Crystal record: NbV2Mo3 (C2/m)

NbV2Mo3 was derived from VAl (Cmmm) by replacing 33.3% of the V by Nb in an ordered pattern, then replacing Al by Mo.

The DFT code relaxed the cell in r2SCAN, with the DFT code's soft PAW datasets, plane waves to 500 eV, Gaussian smearing of 0.1 eV. A copy was also relaxed with the hybrid HSE06, PBEsol and the machine-learned potential PET-OMAD-S.

Computing times, on virtual CPUs of a shared AMD EPYC server
Method | k-points | One run
r2SCAN | 10×10×8 | 86 s on 1 CPU
PBEsol | 10×10×8 | 58 s on 1 CPU
HSE06 | 8×8×7 | 44 s on 6 CPUs
HISS | 8×8×7 | 64 s on 6 CPUs
PET-OMAD-S | n/a | under 1 s on 1 CPU
One run is the wall time to compute the 6-atom cell from scratch, at fixed geometry with those k-points, plus any analysis of its bands, orbitals and charges, which differs between methods.

The cell's proportions changed by 31% as it relaxed. HSE06 tends to make a metal's bands too wide and its moments too large, so a GGA is often nearer to measurement. The density of states is a broadened average over interpolated bands, and can be 20% or more from the value at the Fermi level itself.

The crystal is monoclinic (C2/m). Its primitive cell in extended XYZ format, in Å:
6
Lattice="0 -4.477 0 -1.5515 2.2385 -4.3406 3.1286 0 -4.3518" pbc="T T T"
Mo 0.024 -2.239 -2.166
Mo 1.564 0 -2.176
Mo 1.553 0 -6.526
Nb 0 0 0
V 0.027 0 -4.341
V 1.55 -2.239 -4.351

Property | r2SCAN | HSE06 | PBEsol | PET-OMAD-S
Formation energy (eV/atom) | −0.078 | −0.080 | −0.077 | −0.075
Volume per atom (Å³) | 15.17 | 14.93 | 14.84 | 14.86
Bulk modulus (GPa) | n/a | n/a | 237 | 210
Density of states at E_F (states/eV per atom) | 0.77 | 0.67 | 0.75 | n/a
Shear modulus (GPa) | n/a | n/a | 79 | 56
Debye temperature from elasticity (K) | n/a | n/a | 404 | 342
Highest phonon at Γ (cm⁻¹) | 273 | 279 | 278 | 270

It has no band gap in r2SCAN, and the states at the Fermi level are mainly V d and Mo d. It has none in HSE06 or HISS either.

At 0 K, r2SCAN finds no imaginary vibration at the zone centre.